Relaxed structures: CoNi3O4

In CoNi3O4, one Co atom in 4 was replaced by Fe or Cu. All runs used one cell of 32 atoms, in which the atoms and the lattice relaxed.

CoNi3O4 (P2/m), spin-polarized, relaxed in PBEsol (VASP):
{"group": "P2/m", "cell": {"a": 5.079, "b": 2.876, "c": 5.102, "beta": 109.09}, "sites": [["Co", "1b", 0, 0.5, 0], ["Ni", "1c", 0, 0, 0.5], ["Ni", "1d", 0.5, 0, 0], ["Ni", "1h", 0.5, 0.5, 0.5], ["O", "2m", 0.2503, 0, 0.2495], ["O", "2n", 0.2519, 0.5, 0.7491]]}

Cu substituting for Co in CoNi3O4 (P2/m), 1 in 4, spin-polarized, relaxed in PBEsol (VASP):
{"group": "C2/m", "cell": {"a": 10.161, "b": 11.586, "c": 5.862, "beta": 125.13}, "sites": [["Co", "2a", 0, 0, 0], ["Co", "4g", 0, 0.245, 0], ["Cu", "2b", 0, 0.5, 0], ["Ni", "2c", 0, 0, 0.5], ["Ni", "2d", 0, 0.5, 0.5], ["Ni", "4h", 0, 0.2496, 0.5], ["Ni", "8j", 0.248, 0.3751, 0.4972], ["Ni", "8j", 0.2488, 0.3754, 0.0004], ["O", "4i", 0.2386, 0, 0.7392], ["O", "4i", 0.2492, 0.5, 0.7488], ["O", "8j", 0.0005, 0.1248, 0.7486], ["O", "8j", 0.0005, 0.3724, 0.7481], ["O", "8j", 0.2495, 0.2504, 0.7502]]}
